Relaxed structures: HgS

In HgS, a fraction x of the Hg atoms was replaced by Pb. Every composition used one cell of 8 atoms with 4 of these sites, and the atoms and the lattice relaxed.

HgS (F-43m), relaxed in N12-SX (VASP):
{"group": "F-43m", "cell": {"a": 5.919}, "sites": [["Hg", "4a", 0, 0, 0], ["S", "4d", 0.25, 0.25, 0.75]]}

Hg3PbS4 (P-43m), relaxed in r2SCAN (our DFT code):
{"group": "P-43m", "cell": {"a": 6.089}, "sites": [["Hg", "3c", 0, 0.5, 0.5], ["Pb", "1a", 0, 0, 0], ["S", "4e", 0.2665, 0.2665, 0.7335]]}

Hg3PbS4 (P-43m), relaxed in MS1 (VASP):
{"group": "P-43m", "cell": {"a": 6.106}, "sites": [["Hg", "3c", 0, 0.5, 0.5], ["Pb", "1a", 0, 0, 0], ["S", "4e", 0.2666, 0.2666, 0.7334]]}

Hg3PbS4 (P-43m), relaxed in TPSS (VASP):
{"group": "P-43m", "cell": {"a": 6.163}, "sites": [["Hg", "3c", 0, 0.5, 0.5], ["Pb", "1a", 0, 0, 0], ["S", "4e", 0.2651, 0.2651, 0.7349]]}

Hg3PbS4 (P-43m), relaxed in N12-SX (VASP):
{"group": "P-43m", "cell": {"a": 6.082}, "sites": [["Hg", "3c", 0, 0.5, 0.5], ["Pb", "1a", 0, 0, 0], ["S", "4e", 0.2668, 0.2668, 0.7332]]}

HgPbS2 (P-4m2), relaxed in r2SCAN (our DFT code):
{"group": "P-4m2", "cell": {"a": 4.401, "c": 6.32}, "sites": [["Hg", "1c", 0.5, 0.5, 0.5], ["Pb", "1a", 0, 0, 0], ["S", "2g", 0, 0.5, 0.7158]]}

HgPbS2 (P-4m2), relaxed in WC (GPAW):
{"group": "P-4m2", "cell": {"a": 4.37, "c": 6.269}, "sites": [["Hg", "1c", 0.5, 0.5, 0.5], ["Pb", "1a", 0, 0, 0], ["S", "2g", 0, 0.5, 0.7168]]}

HgPbS2 (P-4m2), relaxed in MS1 (VASP):
{"group": "P-4m2", "cell": {"a": 4.416, "c": 6.333}, "sites": [["Hg", "1c", 0.5, 0.5, 0.5], ["Pb", "1a", 0, 0, 0], ["S", "2g", 0, 0.5, 0.7157]]}

HgPbS2 (P-4m2), relaxed in TPSS (VASP):
{"group": "P-4m2", "cell": {"a": 4.469, "c": 6.325}, "sites": [["Hg", "1c", 0.5, 0.5, 0.5], ["Pb", "1a", 0, 0, 0], ["S", "2g", 0, 0.5, 0.7183]]}

HgPbS2 (P-4m2), relaxed in N12-SX (VASP):
{"group": "P-4m2", "cell": {"a": 4.403, "c": 6.301}, "sites": [["Hg", "1c", 0.5, 0.5, 0.5], ["Pb", "1a", 0, 0, 0], ["S", "2g", 0, 0.5, 0.7158]]}

HgPbS2 (P-4m2), relaxed in LDA (SIESTA):
{"group": "P-4m2", "cell": {"a": 4.34, "c": 6.237}, "sites": [["Hg", "1c", 0.5, 0.5, 0.5], ["Pb", "1a", 0, 0, 0], ["S", "2g", 0, 0.5, 0.7139]]}

HgPb3S4 (P-43m), unstable to distortion according to a learned potential, relaxed in MS1 (VASP):
{"group": "P-43m", "cell": {"a": 6.446}, "sites": [["Hg", "1b", 0.5, 0.5, 0.5], ["Pb", "3d", 0, 0, 0.5], ["S", "4e", 0.2667, 0.2667, 0.2667]]}

HgPb3S4 (P-43m), unstable to distortion according to a learned potential, relaxed in TPSS (VASP):
{"group": "P-43m", "cell": {"a": 6.484}, "sites": [["Hg", "1b", 0.5, 0.5, 0.5], ["Pb", "3d", 0, 0, 0.5], ["S", "4e", 0.2651, 0.2651, 0.2651]]}

HgPb3S4 (P-43m), unstable to distortion according to a learned potential, relaxed in N12-SX (VASP):
{"group": "P-43m", "cell": {"a": 6.427}, "sites": [["Hg", "1b", 0.5, 0.5, 0.5], ["Pb", "3d", 0, 0, 0.5], ["S", "4e", 0.2666, 0.2666, 0.2666]]}

HgPb3S4 (P-43m), unstable to distortion according to a learned potential, relaxed in LDA (SIESTA):
{"group": "P-43m", "cell": {"a": 6.348}, "sites": [["Hg", "1b", 0.5, 0.5, 0.5], ["Pb", "3d", 0, 0, 0.5], ["S", "4e", 0.2674, 0.2674, 0.2674]]}

PbS (F-43m), relaxed in r2SCAN (our DFT code):
{"group": "F-43m", "cell": {"a": 6.602}, "sites": [["Pb", "4a", 0, 0, 0], ["S", "4d", 0.25, 0.25, 0.75]]}

PbS (F-43m), relaxed in WC (GPAW):
{"group": "F-43m", "cell": {"a": 6.537}, "sites": [["Pb", "4a", 0, 0, 0], ["S", "4d", 0.25, 0.25, 0.75]]}

PbS (F-43m), relaxed in MS1 (VASP):
{"group": "F-43m", "cell": {"a": 6.618}, "sites": [["Pb", "4a", 0, 0, 0], ["S", "4d", 0.25, 0.25, 0.75]]}

PbS (F-43m), relaxed in TPSS (VASP):
{"group": "F-43m", "cell": {"a": 6.643}, "sites": [["Pb", "4a", 0, 0, 0], ["S", "4d", 0.25, 0.25, 0.75]]}

PbS (F-43m), relaxed in HSE06 (our DFT code):
{"group": "F-43m", "cell": {"a": 6.609}, "sites": [["Pb", "4a", 0, 0, 0], ["S", "4d", 0.25, 0.25, 0.75]]}

PbS (F-43m), relaxed in N12-SX (VASP):
{"group": "F-43m", "cell": {"a": 6.602}, "sites": [["Pb", "4a", 0, 0, 0], ["S", "4d", 0.25, 0.25, 0.75]]}

PbS (F-43m), relaxed in LDA (SIESTA):
{"group": "F-43m", "cell": {"a": 6.523}, "sites": [["Pb", "4a", 0, 0, 0], ["S", "4d", 0.25, 0.25, 0.75]]}
